Crystal record: Mg3MnO4 (I4/mmm)

The starting structure is Materials Project mp-1222140.

How was it computed?
The geometry is from HSE06 (our DFT code, 420 eV cutoff) under symmetry constraints. Single-point runs followed with PBEsol+SOC (VASP). Values from r2SCAN (our DFT code) and the machine-learned potential SevenNet-0 follow a separate relaxation.

Computing times, on virtual CPUs of a shared AMD EPYC server
Method | k-points | One run
HSE06 (our DFT code) | 11×11×11 | 54 s on 16 CPUs
r2SCAN (our DFT code) | 12×12×12 | 2 min on 1 CPU
PBEsol+SOC (VASP) | 12×12×12 | not given
r2SCAN+rVV10 (our DFT code) | 12×12×12 | 65 s on 1 CPU
HSE12 (our DFT code) | 7×7×7 | 96 s on 6 CPUs
SevenNet-0 | n/a | under 1 s on 1 CPU
PBEsol+DMFT (w2dynamics) | 8×8×8 | not given
One run is the wall time to compute the 8-atom cell from scratch, at fixed geometry with those k-points, plus any analysis of its bands, orbitals and charges, which differs between methods. DMFT's k-points and times are for primitive cells, which can have fewer atoms, and one run covers its bands and all the iterations of its loop.

The formation energy's elemental references include antiferromagnetic fcc Mn. The density of states is a broadened average over interpolated bands, and can be 20% or more from the value at the Fermi level itself. Bulk Mg3MnO4 was computed with parallel spins. At its relaxed geometry under PBEsol, the lower of two antiparallel starts ends about 115 meV per magnetic atom lower, so the moment, gap and stability given are not the ground state's.

Where are the atoms?
The crystal is tetragonal (I4/mmm). Its primitive cell in fractional coordinates:
a, b, c = 5.235, 5.235, 5.235 Å; α, β, γ = 131.85°, 131.85°, 70.46°
O 0.5 0 0.5
O 0 0.5 0.5
O 0.2412 0.2412 0
O 0.7588 0.7588 0
Mg 0 0 0
Mg 0.75 0.25 0.5
Mg 0.25 0.75 0.5
Mn 0.5 0.5 0

What is known of its stability?
At 0 K, PBEsol in our DFT code finds no imaginary vibration at the zone centre.

What does the calculation predict?
Band gap (eV): HSE06 gives 2.09, r2SCAN gives 0.77, PBEsol+SOC gives 0.00
Formation energy (eV/atom): HSE06 gives −2.543, r2SCAN gives −2.670
Spin moment per atom (μB): HSE06 gives 0.62, r2SCAN gives 0.62, PBEsol+SOC gives 0.62
Volume per atom (Å³): HSE06 gives 9.75, r2SCAN gives 9.76, SevenNet-0 gives 10.17
Bulk modulus (GPa): SevenNet-0 gives 136
Density of states at E_F (states/eV per atom): PBEsol+SOC gives 0.07

The hybrid HSE12 in our DFT code disagrees on the band gap, giving 2.72 eV. Dynamical mean-field theory (PBEsol+DMFT in w2dynamics; U = 6.8 eV and J = 0.76 eV on Mn d; a static U of 8 eV on O p) describes the paramagnet at 600 K. Such results depend on U and J, and a gap is typically 0.6 eV off. The paramagnet is an insulator, whose gap is set by a wide band with few states. It has a gap of about 3.6 eV and unscreened d moments of up to 4.8 μB.